Crystal record: Fe2CoAlC (P4/mmm)

Fe2CoAlC was modelled from Fe2NiAlC (P4/mmm) by replacing Ni by Co.

PBEsol: plane-wave DFT (VASP), gave the structure
HSE06: hybrid DFT (our DFT code), relaxed for itself
PET-OMat-S: machine-learned potential, relaxed for itself

Computing times, on virtual CPUs of a shared AMD EPYC server
Method | k-points | One run
PBEsol (VASP) | 11×11×11 | not given
r2SCAN (our DFT code) | 11×11×11 | 50 s on 1 CPU
HSE06 (our DFT code) | 9×9×9 | 42 s on 8 CPUs
PET-OMat-S | n/a | under 1 s on 1 CPU
PBEsol+DMFT (w2dynamics) | 16×16×16 | not given
One run is the wall time to compute the 5-atom cell from scratch, at fixed geometry with those k-points, plus any analysis of its bands, orbitals and charges, which differs between methods. DMFT's k-points and times are for primitive cells, which can have fewer atoms, and one run covers its bands and all the iterations of its loop.

The formation energy's elemental references include diamond-cubic C. The anisotropy is the energy with the spins across an axis, as a mean over such directions, less that with them along it. Here that axis is the crystal's main axis of symmetry. It is the spin-orbit part alone, with no dipolar or shape energy, for a perfectly ordered crystal at 0 K, from the magnetic force theorem on a finer k-mesh than the one listed (in the first method, 18×18×18). In tests on 17 metals, PBEsol gave the measured sign for 16, but came within a factor of two for only 10. HSE06 tends to make a metal's bands too wide and its moments too large, so a GGA is often nearer to measurement. Bulk Fe2CoAlC was computed with parallel spins. At its relaxed geometry under PBEsol, the lower of two antiparallel starts ends within 15 meV per magnetic atom, so the true order is left open.

The crystal is tetragonal (P4/mmm). Its primitive cell in POSCAR format:
Fe2CoAlC
1.0
3.6992 0 0
0 3.6992 0
0 0 3.6964
C Al Fe Co
1 1 2 1
Direct
0 0 0.5
0.5 0.5 0
0 0.5 0.5
0.5 0 0.5
0 0 0

Formation energy (eV/atom): PBEsol gives −0.257, PET-OMat-S gives −0.219
Spin moment per atom (μB): PBEsol gives 0.37, HSE06 gives 1.25
Volume per atom (Å³): PBEsol gives 10.12, PET-OMat-S gives 10.37
Magnetocrystalline anisotropy (positive for an easy axis), in meV/atom: PBEsol gives −0.027

It has no band gap in PBEsol, and the states at the Fermi level are mainly Fe d and Co d. It has none in HSE06 either. Dynamical mean-field theory (PBEsol+DMFT in w2dynamics; U = 7.3 eV and J = 0.88 eV on Co d; U = 6.6 eV and J = 0.82 eV on Fe d) describes the paramagnet at 600 K. Such results depend on U and J. The paramagnet is a Fermi liquid. It has a mass enhancement of 1.9 and no large unscreened d moment.

At 0 K, PBEsol finds no imaginary vibration at the zone centre.